K4HgAsP (R3m)

K4HgAsP was built from K4HgAs2 (R-3m) by replacing 50% of the As by P in an ordered pattern.

PBEsol: plane-wave DFT (VASP), gave the structure
G0W0@PBE: many-body GW (VASP), at the PBEsol geometry
PET-MAD-S 1.6: machine-learned potential, relaxed for itself

Computing times, on virtual CPUs of a shared server
Method | k-points | One run
PBEsol (VASP) | 5×5×5 | not given
r2SCAN (VASP) | 5×5×5 | not given
PBE0@PBE (GPAW) | 3×3×3 | 6 min on 2 CPUs
G0W0@PBE (VASP) | 2×2×2 | not given
PET-MAD-S 1.6 | n/a | under 1 s on 1 CPU
One run is the wall time to compute the 7-atom cell from scratch, at fixed geometry with those k-points, plus any analysis of its bands, orbitals and charges, which differs between methods.

The G0W0@PBE gap is rough, as its k-mesh is coarse. Spin-orbit coupling is left out of the properties listed below, though the crystal holds Hg. The formation energy's elemental references include orthorhombic P.

Property | Method and value
Band gap (eV) | PBEsol gives 0.85, G0W0@PBE gives 1.71
Formation energy (eV/atom) | PBEsol gives −0.395, PET-MAD-S 1.6 gives −0.540
Volume per atom (Å³) | PBEsol gives 36.09, PET-MAD-S 1.6 gives 36.78
Bulk modulus (GPa) | PET-MAD-S 1.6 gives 17
Harmonic-mean electron mass (m_e) | PBEsol gives 0.269
Harmonic-mean hole mass (m_e) | PBEsol gives 2.01

In PBEsol the gap is indirect; the valence edge is mainly As p and P p. The hybrid PBE0@PBE in the program GPAW disagrees on the band gap, giving 2.16 eV.

At 0 K, PBEsol finds no imaginary vibration at the zone centre.

data_K4HgAsP
_symmetry_space_group_name_H-M 'R3m'
_symmetry_Int_Tables_number 160
_cell_length_a 5.661
_cell_length_b 5.661
_cell_length_c 27.304
_cell_angle_alpha 90
_cell_angle_beta 90
_cell_angle_gamma 120
loop_
_atom_site_label
_atom_site_fract_x
_atom_site_fract_y
_atom_site_fract_z
K1 0 0 0.7911
K2 0 0 0.2061
K3 0 0 0.6111
K4 0 0 0.3905
P1 0 0 0.0891
As1 0 0 0.9105
Hg1 0 0 0.0016